Relaxed structures: HgZn3S3Se

In HgZn3S3Se, every Zn atom was replaced by Be, Mg or Cd. Each began in the structure of HgZn3S3Se, and the atoms and the lattice relaxed within its symmetry.

HgZn3S3Se (P3m1), relaxed in r2SCAN (GPAW):
{"group": "P3m1", "cell": {"a": 3.907, "c": 13.131}, "sites": [["Hg", "1a", 0, 0, 0.4829], ["S", "1a", 0, 0, 0.2914], ["S", "1a", 0, 0, 0.8252], ["S", "1c", "2/3", "1/3", 0.0582], ["Se", "1b", "1/3", "2/3", 0.5845], ["Zn", "1a", 0, 0, 0.0022], ["Zn", "1b", "1/3", "2/3", 0.77], ["Zn", "1c", "2/3", "1/3", 0.2358]]}

HgBe3S3Se (P3m1), relaxed in PBE (VASP):
{"group": "P3m1", "cell": {"a": 3.62, "c": 12.496}, "sites": [["Be", "1a", 0, 0, 0.0009], ["Be", "1b", "1/3", "2/3", 0.7812], ["Be", "1c", "2/3", "1/3", 0.2236], ["Hg", "1a", 0, 0, 0.4757], ["S", "1a", 0, 0, 0.2764], ["S", "1a", 0, 0, 0.8335], ["S", "1c", "2/3", "1/3", 0.0551], ["Se", "1b", "1/3", "2/3", 0.6036]]}

HgMg3S3Se (P3m1), relaxed in PBE (VASP):
{"group": "P3m1", "cell": {"a": 4.132, "c": 13.457}, "sites": [["Hg", "1a", 0, 0, 0.4865], ["Mg", "1a", 0, 0, 0.0055], ["Mg", "1b", "1/3", "2/3", 0.7665], ["Mg", "1c", "2/3", "1/3", 0.2427], ["S", "1a", 0, 0, 0.2951], ["S", "1a", 0, 0, 0.8216], ["S", "1c", "2/3", "1/3", 0.0595], ["Se", "1b", "1/3", "2/3", 0.5726]]}

HgCd3S3Se (P3m1), relaxed in PBE (VASP):
{"group": "P3m1", "cell": {"a": 4.253, "c": 13.902}, "sites": [["Cd", "1a", 0, 0, 0.0032], ["Cd", "1b", "1/3", "2/3", 0.7595], ["Cd", "1c", "2/3", "1/3", 0.2468], ["Hg", "1a", 0, 0, 0.4907], ["S", "1a", 0, 0, 0.3047], ["S", "1a", 0, 0, 0.8179], ["S", "1c", "2/3", "1/3", 0.0613], ["Se", "1b", "1/3", "2/3", 0.5659]]}

HgCd3S3Se (P3m1), relaxed in PBEsol (GPAW):
{"group": "P3m1", "cell": {"a": 4.171, "c": 13.641}, "sites": [["Cd", "1a", 0, 0, 0.0032], ["Cd", "1b", "1/3", "2/3", 0.76], ["Cd", "1c", "2/3", "1/3", 0.2465], ["Hg", "1a", 0, 0, 0.4903], ["S", "1a", 0, 0, 0.3042], ["S", "1a", 0, 0, 0.818], ["S", "1c", "2/3", "1/3", 0.0611], ["Se", "1b", "1/3", "2/3", 0.5668]]}

HgCd3S3Se (P3m1), relaxed in r2SCAN (GPAW):
{"group": "P3m1", "cell": {"a": 4.209, "c": 13.758}, "sites": [["Cd", "1a", 0, 0, 0.0033], ["Cd", "1b", "1/3", "2/3", 0.7598], ["Cd", "1c", "2/3", "1/3", 0.2466], ["Hg", "1a", 0, 0, 0.4905], ["S", "1a", 0, 0, 0.3041], ["S", "1a", 0, 0, 0.818], ["S", "1c", "2/3", "1/3", 0.0612], ["Se", "1b", "1/3", "2/3", 0.5667]]}

HgCd3S3Se (P3m1), held on the lattice of HgZn3S3Se, relaxed in PBE (VASP):
{"group": "P3m1", "cell": {"a": 3.962, "c": 13.253}, "sites": [["Cd", "1a", 0, 0, 0.002], ["Cd", "1b", "1/3", "2/3", 0.7593], ["Cd", "1c", "2/3", "1/3", 0.245], ["Hg", "1a", 0, 0, 0.4868], ["S", "1a", 0, 0, 0.3049], ["S", "1a", 0, 0, 0.8197], ["S", "1c", "2/3", "1/3", 0.0624], ["Se", "1b", "1/3", "2/3", 0.5699]]}
